AlNbC2 (P-6m2)

This crystal was built from TaNbC2 (P3m1; itself made from NbN by substitution) by replacing Ta by Al.

VASP relaxed the cell in PBEsol, with PBE PAW potentials (C, Al, Nb_sv), a 520 eV cutoff, Gaussian smearing of 0.1 eV. A copy was also relaxed with the machine-learned potential MACE-MPA-0.

Computing times, on virtual CPUs of a shared server
Method | k-points | One run
PBEsol (VASP) | 11×11×8 | not given
rSCAN (Quantum ESPRESSO) | 11×11×8 | 3.7 min on 2 CPUs
MACE-MPA-0 | n/a | under 1 s on 1 CPU
One run is the wall time to compute the 4-atom cell from scratch, at fixed geometry with those k-points, plus any analysis of its bands, orbitals and charges, which differs between methods.

PBEsol: This metal's phonons change too much with the k-mesh or smearing to give. The formation energy's elemental references include diamond-cubic C. The plasma energy is the unscreened one, from the bands' slopes on the Fermi surface, which was sampled on a fine grid of its own, and not on the k-mesh. It is not the plasmon's energy, which is shifted by transitions between bands. Among metals that have been measured, Drude fits to optical data mostly come within 10% of such values for simple and noble metals. They are up to about 40% lower for transition metals and their compounds, and lower still for strongly correlated ones. The mean over directions is a root mean square. The product ρλ of resistivity and mean free path follows from the Fermi surface alone, which was sampled on a fine grid of its own, and not on the k-mesh. It assumes one mean free path λ for all electrons, and gives neither ρ nor λ by itself. The smaller it is, the less resistivity a thin film's or wire's surfaces add. As a guide to real films it is rough: among metals that have been measured, fits to resistivity against thickness match it for some, and are larger for most, at times tenfold. The mean over directions is a harmonic one, and can be far from the value in any one direction: here the values in the basal plane and along c differ by a factor of up to 1.6.

Formation energy (eV/atom): PBEsol gives 0.037, MACE-MPA-0 gives −0.027
Volume per atom (Å³): PBEsol gives 12.17, MACE-MPA-0 gives 12.61
Drude plasma energy (mean over directions), in eV: PBEsol gives 3.45
Resistivity times mean free path, ρλ (mean over directions), in 10⁻¹⁶ Ω m²: PBEsol gives 18.11

It has no band gap in PBEsol, and the states at the Fermi level are mainly Nb d and C p.

At 0 K, PBEsol finds it unstable, with imaginary vibration at the zone centre (down to 153i cm⁻¹). In PBEsol it is unstable against its elements.

The crystal is hexagonal, P-6m2 (No. 187), with a = 3.574 Å, c = 4.402 Å. Its sites are C 1c (1/3, 2/3, 0), 1f (2/3, 1/3, 1/2); Nb 1e (2/3, 1/3, 0); Al 1d (1/3, 2/3, 1/2).